Relaxed structures: GaAs

In GaAs, one Ga atom in 32 was replaced by Be, Si or Sn. All runs used one cell of 64 atoms, in which the atoms and the lattice relaxed.

Be substituting for Ga in GaAs (Pa-3), 1 in 32, relaxed in r2SCAN:
{"group": "R3", "cell": {"a": 19.619, "c": 12.012}, "sites": [["As", "3a", 0, 0, 0.343], ["As", "3a", 0, 0, 0.6405], ["As", "9b", 0.0003, 0.4994, 0.6412], ["As", "9b", 0.0115, 0.8808, 0.8805], ["As", "9b", 0.0116, 0.3812, 0.8811], ["As", "9b", 0.0363, 0.822, 0.2143], ["As", "9b", 0.0468, 0.2027, 0.4521], ["As", "9b", 0.0472, 0.7027, 0.4528], ["As", "9b", 0.1229, 0.0097, 0.1228], ["As", "9b", 0.1557, 0.4532, 0.4539], ["As", "9b", 0.1668, 0.3343, 0.6919], ["As", "9b", 0.1779, 0.713, 0.2132], ["Be", "3a", 0, 0, 0.1591], ["Ga", "3a", 0, 0, 0.8417], ["Ga", "9b", 0.0218, 0.3855, 0.3865], ["Ga", "9b", 0.0219, 0.888, 0.3845], ["Ga", "9b", 0.0316, 0.812, 0.7192], ["Ga", "9b", 0.0508, 0.1954, 0.9524], ["Ga", "9b", 0.0529, 0.6982, 0.9478], ["Ga", "9b", 0.1359, 0.0216, 0.6141], ["Ga", "9b", 0.147, 0.4497, 0.9436], ["Ga", "9b", 0.1665, 0.3333, 0.4908], ["Ga", "9b", 0.1667, 0.8326, 0.1755], ["Ga", "9b", 0.1904, 0.7193, 0.7205]]}

Be substituting for Ga in GaAs (Pa-3), 1 in 32, relaxed in PBEsol:
{"group": "R3", "cell": {"a": 19.514, "c": 11.955}, "sites": [["As", "3a", 0, 0, 0.3428], ["As", "3a", 0, 0, 0.6372], ["As", "9b", 0.0003, 0.4992, 0.638], ["As", "9b", 0.0096, 0.8798, 0.8795], ["As", "9b", 0.0098, 0.3806, 0.8803], ["As", "9b", 0.0374, 0.824, 0.2136], ["As", "9b", 0.0457, 0.204, 0.4532], ["As", "9b", 0.0461, 0.7036, 0.4537], ["As", "9b", 0.1209, 0.0075, 0.124], ["As", "9b", 0.1577, 0.4543, 0.4553], ["As", "9b", 0.1667, 0.3345, 0.6948], ["As", "9b", 0.176, 0.7118, 0.2123], ["Be", "3a", 0, 0, 0.158], ["Ga", "3a", 0, 0, 0.8402], ["Ga", "9b", 0.0224, 0.3856, 0.387], ["Ga", "9b", 0.0227, 0.8886, 0.3851], ["Ga", "9b", 0.0314, 0.8114, 0.7195], ["Ga", "9b", 0.0509, 0.1949, 0.9527], ["Ga", "9b", 0.0533, 0.6982, 0.9475], ["Ga", "9b", 0.1362, 0.022, 0.614], ["Ga", "9b", 0.1468, 0.4498, 0.943], ["Ga", "9b", 0.1666, 0.3334, 0.4917], ["Ga", "9b", 0.1666, 0.8322, 0.1743], ["Ga", "9b", 0.191, 0.7196, 0.721]]}

Si substituting for Ga in GaAs (Pa-3), 1 in 32, relaxed in r2SCAN:
{"group": "R3", "cell": {"a": 19.697, "c": 12.069}, "sites": [["As", "3a", 0, 0, 0.3529], ["As", "3a", 0, 0, 0.6401], ["As", "9b", 0.0006, 0.5007, 0.6435], ["As", "9b", 0.011, 0.8806, 0.8793], ["As", "9b", 0.013, 0.3822, 0.8805], ["As", "9b", 0.036, 0.8209, 0.214], ["As", "9b", 0.0477, 0.7025, 0.4524], ["As", "9b", 0.0479, 0.2027, 0.4537], ["As", "9b", 0.1281, 0.0121, 0.1209], ["As", "9b", 0.1546, 0.4523, 0.4523], ["As", "9b", 0.1665, 0.3347, 0.6906], ["As", "9b", 0.1785, 0.714, 0.2142], ["Ga", "3a", 0, 0, 0.8406], ["Ga", "9b", 0.0211, 0.3848, 0.3853], ["Ga", "9b", 0.022, 0.8847, 0.3849], ["Ga", "9b", 0.0318, 0.8118, 0.7187], ["Ga", "9b", 0.0518, 0.6976, 0.948], ["Ga", "9b", 0.0528, 0.1966, 0.9467], ["Ga", "9b", 0.1358, 0.0215, 0.6146], ["Ga", "9b", 0.1458, 0.4478, 0.9504], ["Ga", "9b", 0.1665, 0.8328, 0.1767], ["Ga", "9b", 0.1668, 0.8329, 0.4906], ["Ga", "9b", 0.1874, 0.7177, 0.7184], ["Si", "3a", 0, 0, 0.159]]}

Si substituting for Ga in GaAs (Pa-3), 1 in 32, relaxed in PBEsol:
{"group": "R3", "cell": {"a": 19.602, "c": 12.01}, "sites": [["As", "3a", 0, 0, 0.3556], ["As", "3a", 0, 0, 0.6371], ["As", "9b", 0.0007, 0.5007, 0.641], ["As", "9b", 0.0091, 0.8796, 0.8781], ["As", "9b", 0.0112, 0.3815, 0.8796], ["As", "9b", 0.0367, 0.8225, 0.2132], ["As", "9b", 0.0468, 0.7033, 0.4532], ["As", "9b", 0.0469, 0.2037, 0.4546], ["As", "9b", 0.1274, 0.0106, 0.1217], ["As", "9b", 0.1563, 0.4532, 0.4535], ["As", "9b", 0.1664, 0.3347, 0.693], ["As", "9b", 0.1769, 0.713, 0.2134], ["Ga", "3a", 0, 0, 0.8396], ["Ga", "9b", 0.0217, 0.3849, 0.3855], ["Ga", "9b", 0.0227, 0.8852, 0.3852], ["Ga", "9b", 0.0317, 0.8113, 0.7189], ["Ga", "9b", 0.0522, 0.6976, 0.9478], ["Ga", "9b", 0.053, 0.196, 0.9468], ["Ga", "9b", 0.1361, 0.0219, 0.6146], ["Ga", "9b", 0.1454, 0.4475, 0.9499], ["Ga", "9b", 0.1663, 0.8325, 0.1761], ["Ga", "9b", 0.1668, 0.8329, 0.4912], ["Ga", "9b", 0.1877, 0.7178, 0.7185], ["Si", "3a", 0, 0, 0.1599]]}

Sn substituting for Ga in GaAs (Pa-3), 1 in 32, relaxed in r2SCAN:
{"group": "R3", "cell": {"a": 19.769, "c": 12.096}, "sites": [["As", "3a", 0, 0, 0.3653], ["As", "3a", 0, 0, 0.6423], ["As", "9b", 0.0002, 0.5009, 0.6435], ["As", "9b", 0.0012, 0.501, 0.3571], ["As", "9b", 0.011, 0.3801, 0.8803], ["As", "9b", 0.0116, 0.8809, 0.8813], ["As", "9b", 0.0355, 0.8217, 0.214], ["As", "9b", 0.0477, 0.7023, 0.4523], ["As", "9b", 0.0481, 0.2028, 0.4531], ["As", "9b", 0.1393, 0.0136, 0.1172], ["As", "9b", 0.1549, 0.4522, 0.4516], ["As", "9b", 0.1788, 0.715, 0.2146], ["Ga", "3a", 0, 0, 0.8424], ["Ga", "9b", 0.0008, 0.5001, 0.8434], ["Ga", "9b", 0.0215, 0.8845, 0.3867], ["Ga", "9b", 0.0218, 0.3864, 0.3854], ["Ga", "9b", 0.0301, 0.8116, 0.7192], ["Ga", "9b", 0.0521, 0.6969, 0.9475], ["Ga", "9b", 0.0536, 0.1992, 0.944], ["Ga", "9b", 0.1359, 0.0216, 0.6142], ["Ga", "9b", 0.1428, 0.4446, 0.9519], ["Ga", "9b", 0.1664, 0.833, 0.4909], ["Ga", "9b", 0.1862, 0.7191, 0.7181], ["Sn", "3a", 0, 0, 0.1516]]}

Sn substituting for Ga in GaAs (Pa-3), 1 in 32, relaxed in PBEsol:
{"group": "R3", "cell": {"a": 19.672, "c": 12.039}, "sites": [["As", "3a", 0, 0, 0.3694], ["As", "3a", 0, 0, 0.6393], ["As", "9b", 0.0003, 0.5012, 0.6412], ["As", "9b", 0.0013, 0.5011, 0.3598], ["As", "9b", 0.0093, 0.3792, 0.8792], ["As", "9b", 0.0098, 0.8801, 0.8803], ["As", "9b", 0.0363, 0.8236, 0.2131], ["As", "9b", 0.0468, 0.7031, 0.4531], ["As", "9b", 0.0474, 0.2036, 0.454], ["As", "9b", 0.1389, 0.0121, 0.1179], ["As", "9b", 0.1567, 0.453, 0.4524], ["As", "9b", 0.177, 0.7143, 0.2137], ["Ga", "3a", 0, 0, 0.8414], ["Ga", "9b", 0.001, 0.5002, 0.8428], ["Ga", "9b", 0.0219, 0.8847, 0.3869], ["Ga", "9b", 0.0223, 0.3867, 0.3855], ["Ga", "9b", 0.0298, 0.8112, 0.7194], ["Ga", "9b", 0.0523, 0.6966, 0.9472], ["Ga", "9b", 0.054, 0.1989, 0.9435], ["Ga", "9b", 0.1362, 0.0221, 0.6139], ["Ga", "9b", 0.1422, 0.4442, 0.9519], ["Ga", "9b", 0.1663, 0.8329, 0.4917], ["Ga", "9b", 0.1866, 0.7193, 0.7182], ["Sn", "3a", 0, 0, 0.1532]]}
